Relaxed structures: Pt3S2Se4

One point defect at a time was put into Pt3S2Se4: S vacancy (site 1 of 2); S vacancy (site 2 of 2); Pt vacancy (site 2 of 3). The perfect cell has 36 atoms. Its lattice was held, and the atoms relaxed.

A neutral S vacancy (site 1 of 2) in Pt3S2Se4 (P3m1), 36-atom cell, relaxed in PBE+D3(BJ):
{"group": "P3m1", "cell": {"a": 7.417, "c": 14.262}, "sites": [["Pt", "1c", "2/3", "1/3", 0.3234], ["Pt", "1c", "2/3", "1/3", 0.6689], ["Pt", "1c", "2/3", "1/3", 0], ["Pt", "3d", 0.1667, 0.3335, 0.9981], ["Pt", "3d", 0.1667, 0.3335, 0.6704], ["Pt", "3d", 0.1696, 0.3391, 0.3265], ["S", "1a", 0, 0, 0.9162], ["S", "3d", 0.0054, 0.5027, 0.2444], ["S", "3d", 0.5007, 0.0015, 0.9177], ["Se", "1a", 0, 0, 0.578], ["Se", "1b", "1/3", "2/3", 0.0887], ["Se", "1b", "1/3", "2/3", 0.4286], ["Se", "1b", "1/3", "2/3", 0.7629], ["Se", "3d", 0.0039, 0.502, 0.5772], ["Se", "3d", 0.3279, 0.164, 0.4109], ["Se", "3d", 0.3303, 0.1651, 0.0902], ["Se", "3d", 0.3337, 0.1669, 0.7614]]}

A neutral S vacancy (site 2 of 2) in Pt3S2Se4 (P3m1), 36-atom cell, relaxed in PBE+D3(BJ):
{"group": "P3m1", "cell": {"a": 7.417, "c": 14.262}, "sites": [["Pt", "1c", "2/3", "1/3", 0.3231], ["Pt", "1c", "2/3", "1/3", 0.6724], ["Pt", "1c", "2/3", "1/3", 0.9968], ["Pt", "3d", 0.1667, 0.3334, 0.6706], ["Pt", "3d", 0.1668, 0.3336, 0.3252], ["Pt", "3d", 0.1688, 0.3376, 0.9994], ["S", "1a", 0, 0, 0.243], ["S", "3d", 0.0042, 0.5021, 0.9172], ["S", "3d", 0.0048, 0.5024, 0.2419], ["Se", "1a", 0, 0, 0.5786], ["Se", "1b", "1/3", "2/3", 0.0974], ["Se", "1b", "1/3", "2/3", 0.4167], ["Se", "1b", "1/3", "2/3", 0.7626], ["Se", "3d", 0.328, 0.164, 0.0843], ["Se", "3d", 0.3302, 0.1651, 0.7643], ["Se", "3d", 0.334, 0.167, 0.4149], ["Se", "3d", 0.5007, 0.0014, 0.5798]]}

A neutral Pt vacancy (site 2 of 3) in Pt3S2Se4 (P3m1), 36-atom cell, relaxed in PBE+D3(BJ):
{"group": "P3m1", "cell": {"a": 7.417, "c": 14.262}, "sites": [["Pt", "1a", 0, 0, 0.0011], ["Pt", "1a", 0, 0, 0.6686], ["Pt", "3d", 0.002, 0.501, 0.0016], ["Pt", "3d", 0.5005, 0.0011, 0.3256], ["Pt", "3d", 0.5008, 0.0017, 0.6673], ["S", "1b", "1/3", "2/3", 0.2454], ["S", "1b", "1/3", "2/3", 0.9149], ["S", "3d", 0.3369, 0.1685, 0.9217], ["S", "3d", 0.3567, 0.1784, 0.2384], ["Se", "1b", "1/3", "2/3", 0.5668], ["Se", "1c", "2/3", "1/3", 0.1009], ["Se", "1c", "2/3", "1/3", 0.416], ["Se", "1c", "2/3", "1/3", 0.7637], ["Se", "3d", 0.1668, 0.3337, 0.092], ["Se", "3d", 0.1684, 0.3367, 0.7588], ["Se", "3d", 0.1685, 0.337, 0.4179], ["Se", "3d", 0.333, 0.1665, 0.5759]]}
